Relaxed structures: SrPd2Al

Films of SrPd2Al with (10-10) faces were cut to different thicknesses. Each has the bulk's composition, and bare surfaces. Indices refer to the conventional cell of the ordered crystal (P63/mmc). The in-plane lattice was held at the bulk's, and all atoms relaxed.

The (10-10) surface of SrPd2Al (P63/mmc), 3.8 Å film, relaxed in r2SCAN (VASP):
8
Lattice="4.3466 0 0 0 10.7865 0 0 0 15.5" pbc="T T F"
Sr 0 2.697 5.989
Pd 0 6.6 7.133
Pd 0 9.58 7.133
Al 2.173 0 7.75
Al 2.173 5.393 7.75
Pd 0 1.206 8.367
Pd 0 4.187 8.367
Sr 0 8.09 9.511

The (10-10) surface of SrPd2Al (P63/mmc), 3.8 Å film, relaxed in PBEsol (VASP):
8
Lattice="4.3301 0 0 0 10.523 0 0 0 15.5" pbc="T T F"
Sr 0 2.631 5.983
Pd 0 6.461 7.133
Pd 0 9.324 7.133
Al 2.165 0 7.75
Al 2.165 5.261 7.75
Pd 0 1.199 8.367
Pd 0 4.062 8.367
Sr 0 7.892 9.517

The (10-10) surface of SrPd2Al (P63/mmc), 7.5 Å film, relaxed in r2SCAN (VASP):
16
Lattice="4.3466 0 0 0 10.7865 0 0 0 19.2501" pbc="T T F"
Pd 0 5.762 6.522
Pd 0 10.418 6.522
Sr 0 2.697 6.704
Al 2.173 0.001 7.782
Al 2.173 5.392 7.782
Sr 0 8.09 8.729
Pd 0 0.628 9.028
Pd 0 4.766 9.028
Pd 2.173 6.021 10.222
Pd 2.173 10.159 10.222
Sr 2.173 2.697 10.521
Al 0 5.394 11.468
Al 0 10.785 11.468
Sr 2.173 8.09 12.546
Pd 2.173 0.369 12.728
Pd 2.173 5.025 12.728

The (10-10) surface of SrPd2Al (P63/mmc), 7.5 Å film, relaxed in PBEsol (VASP):
16
Lattice="4.3301 0 0 0 10.523 0 0 0 19.2501" pbc="T T F"
Pd 0 5.665 6.549
Pd 0 10.12 6.549
Sr 0 2.631 6.666
Al 2.165 5.276 7.784
Al 2.165 10.508 7.784
Sr 0 7.892 8.773
Pd 0 0.633 9.027
Pd 0 4.628 9.027
Pd 2.165 5.895 10.223
Pd 2.165 9.89 10.223
Sr 2.165 2.631 10.478
Al 0 0.015 11.466
Al 0 5.247 11.466
Sr 2.165 7.892 12.584
Pd 2.165 0.403 12.701
Pd 2.165 4.858 12.701

The (10-10) surface of SrPd2Al (P63/mmc), 11.3 Å film, relaxed in r2SCAN (VASP):
24
Lattice="4.3466 0 0 0 10.7865 0 0 0 23.0001" pbc="T T F"
Pd 0 5.781 6.54
Pd 0 10.399 6.54
Sr 0 2.697 6.621
Al 2.173 0.031 7.749
Al 2.173 5.362 7.749
Sr 0 8.09 8.781
Pd 0 0.6 9.026
Pd 0 4.793 9.026
Pd 2.173 5.963 10.237
Pd 2.173 10.216 10.237
Sr 2.173 2.697 10.332
Al 0 0 11.5
Al 0 5.393 11.5
Sr 2.173 8.09 12.668
Pd 2.173 0.57 12.763
Pd 2.173 4.823 12.763
Pd 0 5.993 13.974
Pd 0 10.186 13.974
Sr 0 2.697 14.22
Al 2.173 5.425 15.251
Al 2.173 10.755 15.251
Sr 0 8.09 16.379
Pd 0 0.387 16.46
Pd 0 5.006 16.46

The (10-10) surface of SrPd2Al (P63/mmc), 11.3 Å film, relaxed in PBEsol (VASP):
24
Lattice="4.3301 0 0 0 10.523 0 0 0 23.0001" pbc="T T F"
Sr 0 2.631 6.606
Pd 0 5.679 6.567
Pd 0 10.105 6.567
Al 2.165 0.015 7.759
Al 2.165 5.247 7.759
Sr 0 7.892 8.824
Pd 0 0.608 9.03
Pd 0 4.653 9.03
Pd 2.165 5.834 10.243
Pd 2.165 9.95 10.243
Sr 2.165 2.631 10.314
Al 0 0 11.5
Al 0 5.261 11.5
Sr 2.165 7.892 12.686
Pd 2.165 0.573 12.758
Pd 2.165 4.689 12.758
Pd 0 5.87 13.97
Pd 0 9.915 13.97
Sr 0 2.631 14.176
Al 2.165 5.276 15.241
Al 2.165 10.508 15.241
Pd 0 0.418 16.433
Pd 0 4.844 16.433
Sr 0 7.892 16.394
